Relaxed structures: BiOCl

Hydrostatic pressure was applied to BiOCl. The atoms and the lattice relaxed at each pressure.

BiOCl (P4/nmm), at 2 GPa, relaxed in PBE+D3(BJ) (VASP):
{"group": "P4/nmm", "origin": 2, "cell": {"a": 3.89, "c": 7.159}, "sites": [["Bi", "2c", 0.25, 0.25, 0.8227], ["Cl", "2c", 0.25, 0.25, 0.3588], ["O", "2a", 0.25, 0.75, 0]]}

BiOCl (P4/nmm), at 4 GPa, relaxed in PBE+D3(BJ) (VASP):
{"group": "P4/nmm", "origin": 2, "cell": {"a": 3.871, "c": 7.051}, "sites": [["Bi", "2c", 0.25, 0.25, 0.8202], ["Cl", "2c", 0.25, 0.25, 0.3611], ["O", "2a", 0.25, 0.75, 0]]}

BiOCl (P4/nmm), at 6 GPa, relaxed in PBE+D3(BJ) (VASP):
{"group": "P4/nmm", "origin": 2, "cell": {"a": 3.852, "c": 6.971}, "sites": [["Bi", "2c", 0.25, 0.25, 0.8183], ["Cl", "2c", 0.25, 0.25, 0.3625], ["O", "2a", 0.25, 0.75, 0]]}
